Relaxed structures: VMoN2

In VMoN2, every V atom was replaced by Ta or W. Each began in the structure of VMoN2, and the atoms and the lattice relaxed within its symmetry.

VMoN2 (P-6m2), relaxed in r2SCAN (our DFT code):
{"group": "P-6m2", "cell": {"a": 2.799, "c": 10.941}, "sites": [["Mo", "2g", 0, 0, 0.3691], ["N", "1e", "2/3", "1/3", 0], ["N", "1f", "2/3", "1/3", 0.5], ["N", "2h", "1/3", "2/3", 0.235], ["V", "2g", 0, 0, 0.1196]]}

VMoN2 (P-6m2), relaxed in PBE (VASP):
{"group": "P-6m2", "cell": {"a": 2.81, "c": 10.999}, "sites": [["Mo", "2g", 0, 0, 0.3695], ["N", "1e", "2/3", "1/3", 0], ["N", "1f", "2/3", "1/3", 0.5], ["N", "2h", "1/3", "2/3", 0.2372], ["V", "2g", 0, 0, 0.12]]}

TaMoN2 (P-6m2), relaxed in PBE (VASP):
{"group": "P-6m2", "cell": {"a": 2.892, "c": 11.585}, "sites": [["Mo", "2g", 0, 0, 0.3788], ["N", "1e", "2/3", "1/3", 0], ["N", "1f", "2/3", "1/3", 0.5], ["N", "2h", "1/3", "2/3", 0.2536], ["Ta", "2g", 0, 0, 0.1283]]}

WMoN2 (P-6m2), unstable to distortion according to a learned potential, relaxed in r2SCAN (our DFT code):
{"group": "P-6m2", "cell": {"a": 2.842, "c": 11.451}, "sites": [["Mo", "2g", 0, 0, 0.3765], ["N", "1e", "2/3", "1/3", 0], ["N", "1f", "2/3", "1/3", 0.5], ["N", "2h", "1/3", "2/3", 0.2491], ["W", "2g", 0, 0, 0.1263]]}

TaMoN2 (P-6m2), held on the lattice of VMoN2, relaxed in r2SCAN (our DFT code):
{"group": "P-6m2", "cell": {"a": 2.799, "c": 10.941}, "sites": [["Mo", "2g", 0, 0, 0.3785], ["N", "1e", "2/3", "1/3", 0], ["N", "1f", "2/3", "1/3", 0.5], ["N", "2h", "1/3", "2/3", 0.2536], ["Ta", "2g", 0, 0, 0.1281]]}

TaMoN2 (P-6m2), held on the lattice of VMoN2, relaxed in PBEsol (our DFT code):
{"group": "P-6m2", "cell": {"a": 2.778, "c": 10.908}, "sites": [["Mo", "2g", 0, 0, 0.3784], ["N", "1e", "2/3", "1/3", 0], ["N", "1f", "2/3", "1/3", 0.5], ["N", "2h", "1/3", "2/3", 0.2544], ["Ta", "2g", 0, 0, 0.1281]]}
